Relaxed structures: SrCa2Cu2

In SrCa2Cu2, one Sr atom in 6 was replaced by Y or Hf. All runs used one cell of 30 atoms, in which the atoms and the lattice relaxed.

Y substituting for Sr in SrCa2Cu2 (P4/mbm), 1 in 6, relaxed in r2SCAN:
{"group": "P4/m", "cell": {"a": 7.819, "c": 13.439}, "sites": [["Ca", "4k", 0.1636, 0.6638, 0.5], ["Ca", "8l", 0.161, 0.6684, 0.1646], ["Cu", "4j", 0.0981, 0.3751, 0], ["Cu", "8l", 0.1089, 0.3916, 0.3338], ["Sr", "1c", 0.5, 0.5, 0], ["Sr", "2g", 0, 0, 0.3307], ["Sr", "2h", 0.5, 0.5, 0.3311], ["Y", "1a", 0, 0, 0]]}

Y substituting for Sr in SrCa2Cu2 (P4/mbm), 1 in 6, relaxed in PBEsol:
{"group": "P4/m", "cell": {"a": 7.743, "c": 13.101}, "sites": [["Ca", "4k", 0.164, 0.6639, 0.5], ["Ca", "8l", 0.1614, 0.6684, 0.1646], ["Cu", "4j", 0.1008, 0.3735, 0], ["Cu", "8l", 0.1108, 0.3899, 0.3337], ["Sr", "1c", 0.5, 0.5, 0], ["Sr", "2g", 0, 0, 0.3308], ["Sr", "2h", 0.5, 0.5, 0.3311], ["Y", "1a", 0, 0, 0]]}

Hf substituting for Sr in SrCa2Cu2 (P4/mbm), 1 in 6, relaxed in r2SCAN:
{"group": "P4/m", "cell": {"a": 7.72, "c": 13.51}, "sites": [["Ca", "4k", 0.1663, 0.6632, 0.5], ["Ca", "8l", 0.1583, 0.6758, 0.1617], ["Cu", "4j", 0.0925, 0.3533, 0], ["Cu", "8l", 0.1095, 0.391, 0.3334], ["Hf", "1a", 0, 0, 0], ["Sr", "1c", 0.5, 0.5, 0], ["Sr", "2g", 0, 0, 0.3313], ["Sr", "2h", 0.5, 0.5, 0.3269]]}

Hf substituting for Sr in SrCa2Cu2 (P4/mbm), 1 in 6, relaxed in PBEsol:
{"group": "P4/m", "cell": {"a": 7.642, "c": 13.208}, "sites": [["Ca", "4k", 0.1669, 0.6629, 0.5], ["Ca", "8l", 0.1586, 0.676, 0.1621], ["Cu", "4j", 0.0952, 0.3539, 0], ["Cu", "8l", 0.1113, 0.3894, 0.3334], ["Hf", "1a", 0, 0, 0], ["Sr", "1c", 0.5, 0.5, 0], ["Sr", "2g", 0, 0, 0.332], ["Sr", "2h", 0.5, 0.5, 0.3268]]}
